Relaxed structures: Fe3Co2Pt

The amount of Ni in Fe3Co2Pt was varied, by putting it in place of one Co atom (14-fold site) in cells of 36, 24 and 12 atoms. In each cell the atoms and the lattice relaxed.

Ni substituting for Co (14-fold site) in Fe3Co2Pt (P2/m), 8.33% Ni, spin-polarized, relaxed in PBE (doubtful: the cells may differ in a second way, such as a distortion that only some of them made, so their differences needn't come from the stated change):
36
Lattice="6.4725 0 0.3236 0 8.3206 0 -2.2018 0 8.1911" pbc="T T T"
Co 0.094 1.386 0.173
Co 0.093 4.16 0.184
Co 0.093 6.932 0.184
Fe 2.049 2.786 0.738
Fe 2.065 5.546 0.74
Fe 2.049 8.306 0.738
Pt 4.113 1.386 1.625
Pt 4.124 4.156 1.667
Pt 4.124 6.936 1.667
Fe -0.334 0.039 2.23
Fe -0.334 2.732 2.23
Fe -0.332 5.546 2.202
Co 1.62 1.386 2.752
Co 1.577 4.16 2.787
Co 1.577 6.932 2.787
Fe 3.453 0.01 3.736
Fe 3.453 2.761 3.736
Fe 3.456 5.546 3.755
Co 5.333 4.14 4.485
Co 5.333 6.951 4.485
Fe 0.829 0.033 4.626
Fe 0.829 2.738 4.626
Ni 5.244 1.386 4.659
Fe 0.829 5.546 4.655
Co 2.658 1.386 5.534
Co 2.648 4.151 5.515
Co 2.648 6.941 5.515
Fe 4.47 5.546 6.492
Fe 4.46 2.797 6.551
Fe 4.46 8.295 6.551
Pt 0.165 1.386 6.741
Pt 0.166 4.159 6.724
Pt 0.166 6.933 6.724
Fe 2.334 2.787 7.629
Fe 2.352 5.546 7.634
Fe 2.334 8.305 7.629

Ni substituting for Co (14-fold site) in Fe3Co2Pt (P2/m), 12.5% Ni, spin-polarized, relaxed in PBE (doubtful: the cells may differ in a second way, such as a distortion that only some of them made, so their differences needn't come from the stated change):
24
Lattice="0 -5.5359 0 6.4872 0 0.2995 -2.2373 2.768 8.1898" pbc="T T T"
Co 0.086 -4.147 0.214
Co 0.074 -1.379 0.217
Fe 2.045 -2.757 0.74
Fe 2.045 -0.002 0.74
Pt 4.115 -4.147 1.642
Pt 4.124 -1.379 1.668
Fe -0.352 -2.786 2.261
Fe -0.352 0.028 2.261
Co 1.606 -4.147 2.757
Co 1.57 -1.379 2.781
Fe 3.432 -2.764 3.741
Fe 3.432 0.006 3.741
Co 5.304 -1.379 4.502
Fe 0.798 -2.788 4.624
Fe 0.798 0.03 4.624
Ni 5.22 1.389 4.653
Co 2.617 -1.379 5.518
Co 2.624 1.389 5.529
Fe 4.424 -2.742 6.555
Fe 4.424 -0.016 6.555
Pt 0.136 -1.379 6.723
Pt 0.122 1.389 6.734
Fe 2.298 -2.768 7.632
Fe 2.298 0.01 7.632

Ni substituting for Co (14-fold site) in Fe3Co2Pt (P2/m), 25% Ni, spin-polarized, relaxed in PBE:
12
Lattice="0 -2.7392 0 -6.3213 0 -0.5145 1.9208 0 -8.3995" pbc="T T T"
Fe -2.683 0 -7.82
Pt -0.505 -1.37 -7.314
Fe -4.791 0 -6.754
Co -2.891 -1.37 -5.716
Fe -0.91 0 -5.117
Ni 0.96 -1.37 -4.2
Fe -3.491 0 -3.798
Co -1.509 -1.37 -3.198
Fe 0.39 0 -2.16
Pt -3.895 -1.37 -1.6
Fe -1.718 0 -1.094
Co 0 -1.37 0
